Crystal record: Lu2ZnC (P63/mmc)

This crystal was derived from Sc2ZnC (P63/mmc) by replacing Sc by Lu.

Method
Structure relaxed by r2SCAN in a DFT program. Relaxed separately: the hybrid HSE06, PBEsol and the machine-learned potential PET-OMat-S.

Computing times, on virtual CPUs of a shared AMD EPYC server
Method | k-points | One run
r2SCAN | 14×14×3 | 77 s on 1 CPU
PBEsol | 14×14×3 | 40 s on 1 CPU
r2SCAN+SOC | 14×14×3 | 2.6 min on 2 CPUs
HSEsol | 11×11×3 | 1.7 min on 8 CPUs
HSE06 | 11×11×3 | 64 s on 8 CPUs
PET-OMat-S | n/a | under 1 s on 1 CPU
One run is the wall time to compute the 8-atom cell from scratch, at fixed geometry with those k-points, plus any analysis of its bands, orbitals and charges, which differs between methods.

The formation energy's elemental references include diamond-cubic C. HSE06 tends to make a metal's bands too wide and its moments too large, so a GGA is often nearer to measurement. The density of states is a broadened average over interpolated bands, and can be 20% or more from the value at the Fermi level itself.

Structure
The crystal is hexagonal (P63/mmc). Its primitive cell in extended XYZ format, in Å:
8
Lattice="3.4988 0 0 -1.7494 3.0301 0 0 0 14.462" pbc="T T T"
C 0 0 0
C 0 0 7.231
Lu 0 2.02 8.535
Lu 1.749 1.01 5.927
Lu 1.749 1.01 1.304
Lu 0 2.02 13.157
Zn 0 2.02 3.615
Zn 1.749 1.01 10.846

Properties
Property | Method and value
Formation energy (eV/atom) | r2SCAN gives −0.380, HSE06 gives −0.317, PBEsol gives −0.273, PET-OMat-S gives −0.336
Volume per atom (Å³) | r2SCAN gives 19.17, HSE06 gives 20.29, PBEsol gives 18.59, PET-OMat-S gives 19.74
Bulk modulus (GPa) | PBEsol gives 73, PET-OMat-S gives 70
Density of states at E_F (states/eV per atom) | r2SCAN gives 0.93, HSE06 gives 0.60, PBEsol gives 0.94
Shear modulus (GPa) | PBEsol gives 19, PET-OMat-S gives 33
Debye temperature from elasticity (K) | PBEsol gives 180, PET-OMat-S gives 236
Highest phonon at Γ (cm⁻¹) | PBEsol gives 434, PET-OMat-S gives 418

It has no band gap in r2SCAN, and the states at the Fermi level are mainly Lu d. It has none in HSEsol or HSE06 either.

Stability
At 0 K, PBEsol finds an imaginary vibration in a supercell of 400 atoms, which may only come from too few k-points.